Relaxed structures: Co3Pd

Films of Co3Pd with (111) faces were cut to different thicknesses. Each has the bulk's composition, and bare surfaces. The in-plane lattice was held at the bulk's, and all atoms relaxed.

Co3Pd (Pm-3m), spin-polarized, relaxed in r2SCAN (VASP):
{"group": "Pm-3m", "cell": {"a": 3.636}, "sites": [["Co", "3c", 0, 0.5, 0.5], ["Pd", "1a", 0, 0, 0]]}

Co3Pd (Pm-3m), spin-polarized, relaxed in PBEsol (VASP):
{"group": "Pm-3m", "cell": {"a": 3.595}, "sites": [["Co", "3c", 0, 0.5, 0.5], ["Pd", "1a", 0, 0, 0]]}

The (111) surface of Co3Pd (Pm-3m), 4.1 Å film, spin-polarized, relaxed in r2SCAN (VASP):
8
Lattice="5.1413 0 0 -2.5707 4.4525 0 0 0 15.0733" pbc="T T F"
Pd 2.571 1.484 6.263
Co 0 1.526 6.627
Co -1.249 3.69 6.627
Co 1.249 3.69 6.627
Co 1.322 0.763 8.446
Co 3.82 0.763 8.446
Co 2.571 2.927 8.446
Pd 0 2.968 8.81

The (111) surface of Co3Pd (Pm-3m), 4.1 Å film, spin-polarized, relaxed in PBEsol (VASP):
8
Lattice="5.0779 0 0 -2.5389 4.3976 0 0 0 15.0733" pbc="T T F"
Pd 2.539 1.466 6.427
Co 0 1.404 6.602
Co -1.323 3.696 6.602
Co 1.323 3.696 6.602
Co 1.216 0.702 8.472
Co 3.862 0.702 8.472
Co 2.539 2.994 8.472
Pd 0 2.932 8.646

The (111) surface of Co3Pd (Pm-3m), 6.2 Å film, spin-polarized, relaxed in r2SCAN (VASP):
12
Lattice="5.1413 0 0 -2.5707 4.4525 0 0 0 17.1466" pbc="T T F"
Pd 2.571 1.484 6.351
Co 0 1.417 6.578
Co -1.343 3.744 6.578
Co 1.343 3.744 6.578
Co 1.285 0.742 8.573
Co 3.856 0.742 8.573
Pd 0 2.968 8.573
Co 2.571 2.968 8.573
Co 2.571 0.067 10.568
Co 1.343 2.193 10.568
Co 3.798 2.193 10.568
Pd 0 0 10.796

The (111) surface of Co3Pd (Pm-3m), 6.2 Å film, spin-polarized, relaxed in PBEsol (VASP):
12
Lattice="5.0779 0 0 -2.5389 4.3976 0 0 0 17.1466" pbc="T T F"
Pd 2.539 1.466 6.453
Co 0 1.383 6.59
Co -1.341 3.706 6.59
Co 1.341 3.706 6.59
Co 1.269 0.733 8.573
Co 3.808 0.733 8.573
Pd 0 2.932 8.573
Co 2.539 2.932 8.573
Co 2.539 0.083 10.556
Co 1.341 2.157 10.556
Co 3.737 2.157 10.556
Pd 0 0 10.694

The (111) surface of Co3Pd (Pm-3m), 8.3 Å film, spin-polarized, relaxed in r2SCAN (VASP):
16
Lattice="5.1413 0 0 -2.5707 4.4525 0 0 0 19.22" pbc="T T F"
Pd 2.571 1.484 6.272
Co 0 1.457 6.594
Co -1.309 3.724 6.594
Co 1.309 3.724 6.594
Co 1.334 0.77 8.496
Co 3.807 0.77 8.496
Co 2.571 2.912 8.496
Pd 0 2.968 8.664
Pd 0 0 10.556
Co 2.571 0.056 10.724
Co 1.334 2.198 10.724
Co 3.807 2.198 10.724
Co 0 1.511 12.626
Co -1.262 3.697 12.626
Co 1.262 3.697 12.626
Pd 2.571 1.484 12.948

The (111) surface of Co3Pd (Pm-3m), 8.3 Å film, spin-polarized, relaxed in PBEsol (VASP):
16
Lattice="5.0779 0 0 -2.5389 4.3976 0 0 0 19.22" pbc="T T F"
Pd 2.539 1.466 6.394
Co 0 1.396 6.597
Co -1.33 3.7 6.597
Co 1.33 3.7 6.597
Co 1.287 0.743 8.512
Co 3.791 0.743 8.512
Co 2.539 2.911 8.512
Pd 0 2.932 8.645
Pd 0 0 10.575
Co 2.539 0.021 10.708
Co 1.287 2.188 10.708
Co 3.791 2.188 10.708
Co 0 1.536 12.623
Co -1.209 3.63 12.623
Co 1.209 3.63 12.623
Pd 2.539 1.466 12.826
